Relaxed structures: W2S3Se

In W2S3Se, one S atom in 18 (site 3 of 3) was replaced by P or As. All runs used one cell of 36 atoms, in which the atoms and the lattice relaxed.

P substituting for S (site 3 of 3) in W2S3Se (Cm), 1 in 18, relaxed in r2SCAN+D3(BJ) (VASP):
36
Lattice="5.4889 4.8209 5.4647 -5.4889 4.8209 -5.4647 -7.0382 -4.8209 5.5484" pbc="T T T"
W -5.484 4.816 -5.448
S -4.194 4.817 -3.417
W -5.852 3.205 -2.732
Se -1.547 1.607 -1.152
Se -1.555 4.826 -1.154
Se -1.555 8.03 -1.154
Se -7.803 3.214 -1.119
S -4.617 3.211 -0.665
W 0.005 3.219 0.017
W 0.005 6.428 0.014
W -6.255 1.607 0.055
W -6.24 4.825 0.057
S -1.764 -0.007 1.629
S -1.764 3.221 1.629
S -1.772 6.428 1.619
S -8.033 1.607 1.665
S 1.295 3.218 2.048
S 1.3 6.428 2.042
S -4.97 -1.606 2.1
S -4.974 1.607 2.093
S -4.97 4.819 2.1
W -0.357 1.607 2.747
W -0.363 4.83 2.733
W -6.636 0.001 2.785
W -6.636 3.213 2.785
Se -2.314 4.821 4.345
Se -2.313 1.607 4.354
S -5.395 0.001 4.846
P 0.908 1.607 4.809
S -5.395 3.213 4.846
S 0.872 4.824 4.8
S -5.397 -3.214 4.856
W -0.751 3.21 5.522
S -2.538 0.006 7.138
S -2.538 3.208 7.138
W -1.14 1.607 8.259

P substituting for S (site 3 of 3) in W2S3Se (Cm), 1 in 18, relaxed in rev-vdW-DF2 (VASP):
36
Lattice="5.4805 4.8248 5.4668 -5.4805 4.8248 -5.4668 -7.0307 -4.8248 5.5538" pbc="T T T"
W -5.475 4.82 -5.45
S -4.169 4.821 -3.415
W -5.843 3.208 -2.731
Se -1.567 1.608 -1.156
Se -1.577 4.83 -1.157
Se -1.577 8.036 -1.157
Se -7.816 3.216 -1.12
S -4.593 3.214 -0.662
W 0.006 3.222 0.016
W 0.006 6.433 0.014
W -6.246 1.608 0.056
W -6.23 4.827 0.06
S -1.78 -0.007 1.629
S -1.78 3.223 1.629
S -1.788 6.433 1.618
S -8.041 1.608 1.666
S 1.316 6.433 2.045
S -4.945 -1.607 2.104
S -4.95 1.608 2.097
S 1.311 3.22 2.051
S -4.945 4.823 2.104
W -0.355 1.608 2.748
W -0.363 4.834 2.736
W -6.627 0.001 2.789
W -6.627 3.216 2.789
Se -2.335 4.825 4.346
Se -2.331 1.608 4.355
P 0.932 1.608 4.816
S 0.888 4.828 4.805
S -5.373 -3.217 4.863
S -5.371 0.001 4.853
S -5.371 3.216 4.853
W -0.75 3.214 5.526
S -2.554 0.006 7.14
S -2.554 3.211 7.14
W -1.139 1.608 8.264

As substituting for S (site 3 of 3) in W2S3Se (Cm), 1 in 18, relaxed in r2SCAN+D3(BJ) (VASP):
36
Lattice="5.5019 4.8261 5.4613 -5.5019 4.8261 -5.4613 -7.0718 -4.8261 5.5628" pbc="T T T"
W -5.499 4.821 -5.446
S -4.215 4.819 -3.414
W -5.875 3.209 -2.726
Se -1.547 1.609 -1.156
Se -1.551 4.828 -1.158
Se -1.551 8.042 -1.158
Se -7.832 3.216 -1.116
S -4.647 3.209 -0.655
W 0.003 3.223 0.015
W 0.002 6.435 0.013
W -6.287 1.609 0.063
W -6.272 4.813 0.076
S -1.771 -0.008 1.625
S -1.771 3.225 1.625
S -1.775 6.435 1.62
S -8.066 1.609 1.674
S 1.287 3.224 2.048
S 1.29 6.435 2.046
S -5.004 -1.604 2.116
S -5.008 1.609 2.104
S -5.004 4.821 2.116
W -0.363 1.609 2.731
W -0.373 4.834 2.736
W -6.669 0.002 2.797
W -6.669 3.216 2.797
Se -2.33 4.828 4.346
Se -2.298 1.609 4.358
As 1.037 1.609 4.841
S 0.855 4.834 4.807
S -5.433 -3.217 4.868
S -5.43 0.002 4.86
S -5.43 3.215 4.86
W -0.77 3.23 5.537
S -2.559 0.004 7.145
S -2.559 3.213 7.145
W -1.161 1.609 8.266

As substituting for S (site 3 of 3) in W2S3Se (Cm), 1 in 18, relaxed in rev-vdW-DF2 (VASP):
36
Lattice="5.4954 4.8302 5.4623 -5.4954 4.8302 -5.4623 -7.0697 -4.8302 5.5701" pbc="T T T"
W -5.491 4.825 -5.447
S -4.193 4.824 -3.41
W -5.869 3.212 -2.724
Se -1.567 1.61 -1.16
Se -1.572 4.832 -1.162
Se -1.572 8.048 -1.162
Se -7.849 3.218 -1.116
S -4.626 3.212 -0.65
W 0.005 3.226 0.015
W 0.003 6.44 0.013
W -6.282 1.61 0.066
W -6.268 4.817 0.079
S -1.787 -0.008 1.624
S -1.787 3.228 1.624
S -1.791 6.44 1.619
S -8.078 1.61 1.677
S -4.985 -1.606 2.122
S -4.988 1.61 2.11
S 1.303 3.227 2.052
S -4.985 4.826 2.122
S 1.306 6.44 2.05
W -0.363 1.61 2.733
W -0.373 4.838 2.738
W -6.664 0.002 2.803
W -6.664 3.218 2.803
Se -2.353 4.832 4.346
Se -2.32 1.61 4.358
As 1.062 1.61 4.85
S 0.869 4.838 4.813
S -5.414 -3.22 4.878
S -5.411 0.003 4.869
S -5.411 3.218 4.869
W -0.772 3.234 5.541
S -2.577 0.004 7.149
S -2.577 3.216 7.149
W -1.163 1.61 8.272
